Relaxed structures: BaBAsO5

One point defect at a time was put into BaBAsO5: O vacancy (next to 1 As); B interstitial. The perfect cell has 24 atoms. Its lattice was held, and the atoms relaxed.

BaBAsO5 (P3121), relaxed in HSE06:
{"group": "P3_121", "cell": {"a": 7.33, "c": 7.117}, "sites": [["As", "3a", 0, 0.6064, "2/3"], ["B", "3b", 0, 0.0962, "1/6"], ["Ba", "3b", 0, 0.6111, "1/6"], ["O", "3a", 0, 0.0282, "2/3"], ["O", "6c", 0.1421, 0.8215, 0.8104], ["O", "6c", 0.1498, 0.567, 0.5189]]}

BaBAsO5 (P3121), relaxed in PBEsol:
{"group": "P3_121", "cell": {"a": 7.293, "c": 7.099}, "sites": [["As", "3b", 0, 0.6025, "1/6"], ["B", "3a", 0, 0.0977, "2/3"], ["Ba", "3a", 0, 0.6116, "2/3"], ["O", "3b", 0, 0.0285, "1/6"], ["O", "6c", 0.1463, 0.8211, 0.3116], ["O", "6c", 0.15, 0.5629, 0.0147]]}

BaBAsO5 (P3121), relaxed in r2SCAN:
{"group": "P3_121", "cell": {"a": 7.32, "c": 7.122}, "sites": [["As", "3b", 0, 0.6049, "1/6"], ["B", "3a", 0, 0.0963, "2/3"], ["Ba", "3a", 0, 0.6095, "2/3"], ["O", "3b", 0, 0.0285, "1/6"], ["O", "6c", 0.1438, 0.8213, 0.3103], ["O", "6c", 0.1506, 0.5661, 0.0182]]}

A neutral O vacancy (next to 1 As) in BaBAsO5 (P3121), 24-atom cell, relaxed in HSE06:
23
Lattice="0 0 -7.1165 -3.6652 -6.3484 0 -3.6652 6.3484 0" pbc="T T T"
O -5.664 1.218 -6.939
O -2.817 -2.562 -6.81
O -0.111 -0.178 -5.987
As -2.324 -3.821 -5.869
O -4.707 2.802 -4.863
O -3.582 -4.353 -4.829
B -0.419 0.531 -4.749
Ba -2.309 3.767 -4.723
O -1.868 0.757 -4.616
As -3.024 -0.177 -3.593
O -7.132 -0.126 -3.616
O -1.811 -0.922 -2.484
O -3.632 0.987 -2.524
B -4.03 5.707 -2.387
O -4.574 -2.624 -2.276
Ba -5.84 2.459 -2.335
O -3.505 4.285 -2.142
O -3.705 -6.136 -1.24
As -5.793 -2.43 -1.178
O -5.571 -1.059 -0.152
Ba -2.735 0.091 -0.131
O -2.45 2.699 -0.113
B -6.608 0.037 -0.021

A neutral O vacancy (next to 1 As) in BaBAsO5 (P3121), 24-atom cell, relaxed in PBEsol:
23
Lattice="0 0 -7.0993 -3.6464 -6.3158 0 -3.6464 6.3158 0" pbc="T T T"
O -5.604 1.219 -6.924
O -2.835 -2.526 -6.813
O -0.138 -0.163 -5.997
As -2.314 -3.776 -5.847
O -3.575 -4.318 -4.785
O -4.673 2.838 -4.831
B -0.434 0.524 -4.743
Ba -2.285 3.756 -4.716
O -1.886 0.768 -4.608
O -7.101 -0.167 -3.633
As -3.049 -0.193 -3.579
O -1.817 -0.948 -2.46
O -3.648 0.981 -2.491
B -4.011 5.657 -2.388
O -4.517 -2.593 -2.307
Ba -5.805 2.459 -2.323
O -3.497 4.227 -2.131
O -3.667 -6.095 -1.263
As -5.732 -2.432 -1.174
O -5.519 -1.053 -0.127
Ba -2.723 0.087 -0.132
O -2.38 2.65 -0.095
B -6.568 0.045 -0.03

A neutral O vacancy (next to 1 As) in BaBAsO5 (P3121), 24-atom cell, relaxed in r2SCAN:
23
Lattice="0 0 -7.1218 -3.6601 -6.3395 0 -3.6601 6.3395 0" pbc="T T T"
O -5.637 1.212 -6.939
O -2.831 -2.559 -6.831
O -0.108 -0.184 -5.986
As -2.315 -3.807 -5.876
O -4.69 2.826 -4.872
O -3.575 -4.338 -4.828
B -0.419 0.529 -4.749
Ba -2.282 3.771 -4.73
O -1.87 0.768 -4.618
As -3.033 -0.178 -3.602
O -7.121 -0.125 -3.612
O -1.819 -0.931 -2.486
O -3.634 0.994 -2.531
B -0.37 -0.642 -2.386
O -4.556 -2.618 -2.286
Ba -5.831 2.466 -2.335
O -3.507 4.265 -2.139
O -3.706 -6.128 -1.235
As -5.779 -2.439 -1.181
O -5.553 -1.063 -0.152
Ba -2.76 0.083 -0.123
O -2.435 2.677 -0.113
B -6.6 0.033 -0.018

A neutral B interstitial in BaBAsO5 (P3121), 24-atom cell, spin-polarized, relaxed in HSE06:
25
Lattice="0 0 -7.1165 -3.6652 -6.3484 0 -3.6652 6.3484 0" pbc="T T T"
B -6.654 0.114 -7.046
O -5.902 1.377 -7.038
O -3.319 -2.485 -6.725
As -2.45 -3.624 -5.826
O -7.009 -0.263 -5.705
O -4.171 1.52 -4.913
O -1.749 0.395 -4.792
O -3.625 -4.373 -4.738
Ba -2.495 3.846 -4.745
B -0.289 0.49 -4.637
O -1.734 -2.364 -4.358
As -2.65 -0.9 -4.009
B -4.144 1.28 -3.683
O -7.192 0.005 -3.318
O -4.993 -2.654 -2.391
O -2.037 -0.662 -2.379
O -4.151 1.232 -2.438
B -0.582 -0.548 -2.171
Ba -2.772 -3.78 -2.105
O -3.864 4.35 -1.973
As -2.404 4.009 -1.175
O -0.391 0.198 -0.928
O -5.62 -0.904 -0.368
Ba -3.147 0.265 -0.135
O -2.649 2.827 -0.056

A neutral B interstitial in BaBAsO5 (P3121), 24-atom cell, spin-polarized, relaxed in PBEsol:
25
Lattice="0 0 -7.0993 -3.6464 -6.3158 0 -3.6464 6.3158 0" pbc="T T T"
O -5.85 1.364 -7.055
B -6.621 0.11 -7.026
O -3.293 -2.444 -6.733
As -2.405 -3.589 -5.817
O -6.966 -0.251 -5.672
O -4.188 1.507 -4.931
O -1.76 0.446 -4.778
O -3.608 -4.319 -4.705
Ba -2.493 3.825 -4.729
B -3.934 -5.802 -4.611
O -1.674 -2.334 -4.353
As -2.66 -0.885 -4.014
B -4.12 1.253 -3.69
O -7.158 0.013 -3.292
O -4.955 -2.663 -2.408
O -2.058 -0.672 -2.359
O -4.11 1.222 -2.433
B -0.595 -0.552 -2.156
Ba -2.721 -3.732 -2.108
O -3.869 4.295 -1.974
As -2.388 3.955 -1.172
O -0.414 0.184 -0.906
O -5.581 -0.913 -0.355
Ba -3.144 0.247 -0.133
O -2.633 2.772 -0.032

A neutral B interstitial in BaBAsO5 (P3121), 24-atom cell, spin-polarized, relaxed in r2SCAN:
25
Lattice="0 0 -7.1218 -3.6601 -6.3395 0 -3.6601 6.3395 0" pbc="T T T"
O -5.887 1.367 -7.056
B -6.656 0.11 -7.047
O -3.339 -2.485 -6.74
As -2.433 -3.612 -5.847
O -7.012 -0.255 -5.702
O -4.199 1.504 -4.924
O -1.756 0.442 -4.777
Ba -2.469 3.831 -4.755
O -3.603 -4.348 -4.731
B -3.946 -5.835 -4.63
O -1.685 -2.333 -4.381
As -2.647 -0.893 -4.026
B -4.137 1.276 -3.689
O -7.18 0.01 -3.31
O -4.981 -2.661 -2.391
O -2.048 -0.672 -2.382
O -4.114 1.241 -2.439
B -0.588 -0.549 -2.17
Ba -2.733 -3.742 -2.113
O -3.871 4.327 -1.976
As -2.407 3.981 -1.175
O -0.406 0.189 -0.921
O -5.621 -0.921 -0.357
Ba -3.155 0.244 -0.128
O -2.659 2.796 -0.053
